Relaxed structures: IrCu6

A uniaxial stress strained IrCu6 along [0001]. Positive strain is tensile. Indices refer to the conventional cell of the ordered crystal (R-3m). On the cubic axes of the simpler crystal in which Cu and Ir aren't told apart, [0001] is of the type <111>. The atoms and the rest of the lattice relaxed, so that the only stress is the imposed one.

IrCu6 (R-3m), -1% uniaxial strain along [0001], relaxed in r2SCAN (VASP):
{"group": "R-3m", "cell": {"a": 4.089, "c": 17.337}, "sites": [["Cu", "6c", 0, 0, 0.1441], ["Cu", "6c", 0, 0, 0.2813], ["Cu", "6c", 0, 0, 0.4261], ["Ir", "3a", 0, 0, 0]]}

IrCu6 (R-3m), -1% uniaxial strain along [0001], relaxed in PBEsol (VASP):
{"group": "R-3m", "cell": {"a": 4.073, "c": 17.273}, "sites": [["Cu", "6c", 0, 0, 0.144], ["Cu", "6c", 0, 0, 0.2814], ["Cu", "6c", 0, 0, 0.4259], ["Ir", "3a", 0, 0, 0]]}

IrCu6 (R-3m), -0.5% uniaxial strain along [0001], relaxed in r2SCAN (VASP):
{"group": "R-3m", "cell": {"a": 4.084, "c": 17.425}, "sites": [["Cu", "6c", 0, 0, 0.1438], ["Cu", "6c", 0, 0, 0.281], ["Cu", "6c", 0, 0, 0.4259], ["Ir", "3a", 0, 0, 0]]}

IrCu6 (R-3m), -0.5% uniaxial strain along [0001], relaxed in PBEsol (VASP):
{"group": "R-3m", "cell": {"a": 4.068, "c": 17.36}, "sites": [["Cu", "6c", 0, 0, 0.1438], ["Cu", "6c", 0, 0, 0.2811], ["Cu", "6c", 0, 0, 0.4257], ["Ir", "3a", 0, 0, 0]]}

IrCu6 (R-3m), +0.5% uniaxial strain along [0001], relaxed in r2SCAN (VASP):
{"group": "R-3m", "cell": {"a": 4.075, "c": 17.6}, "sites": [["Cu", "6c", 0, 0, 0.1434], ["Cu", "6c", 0, 0, 0.2805], ["Cu", "6c", 0, 0, 0.4257], ["Ir", "3a", 0, 0, 0]]}

IrCu6 (R-3m), +0.5% uniaxial strain along [0001], relaxed in PBEsol (VASP):
{"group": "R-3m", "cell": {"a": 4.059, "c": 17.534}, "sites": [["Cu", "6c", 0, 0, 0.1434], ["Cu", "6c", 0, 0, 0.2805], ["Cu", "6c", 0, 0, 0.4254], ["Ir", "3a", 0, 0, 0]]}

IrCu6 (R-3m), +1% uniaxial strain along [0001], relaxed in r2SCAN (VASP):
{"group": "R-3m", "cell": {"a": 4.07, "c": 17.687}, "sites": [["Cu", "6c", 0, 0, 0.1431], ["Cu", "6c", 0, 0, 0.2802], ["Cu", "6c", 0, 0, 0.4255], ["Ir", "3a", 0, 0, 0]]}

IrCu6 (R-3m), +1% uniaxial strain along [0001], relaxed in PBEsol (VASP):
{"group": "R-3m", "cell": {"a": 4.054, "c": 17.621}, "sites": [["Cu", "6c", 0, 0, 0.1431], ["Cu", "6c", 0, 0, 0.2803], ["Cu", "6c", 0, 0, 0.4253], ["Ir", "3a", 0, 0, 0]]}

IrCu6 (R-3m), +1% uniaxial strain along [0001], other dimensions held, relaxed in r2SCAN (VASP):
{"group": "R-3m", "cell": {"a": 4.08, "c": 17.687}, "sites": [["Cu", "6c", 0, 0, 0.1431], ["Cu", "6c", 0, 0, 0.2803], ["Cu", "6c", 0, 0, 0.4254], ["Ir", "3a", 0, 0, 0]]}

IrCu6 (R-3m), +1% uniaxial strain along [0001], other dimensions held, relaxed in PBEsol (VASP):
{"group": "R-3m", "cell": {"a": 4.063, "c": 17.621}, "sites": [["Cu", "6c", 0, 0, 0.1431], ["Cu", "6c", 0, 0, 0.2803], ["Cu", "6c", 0, 0, 0.4252], ["Ir", "3a", 0, 0, 0]]}
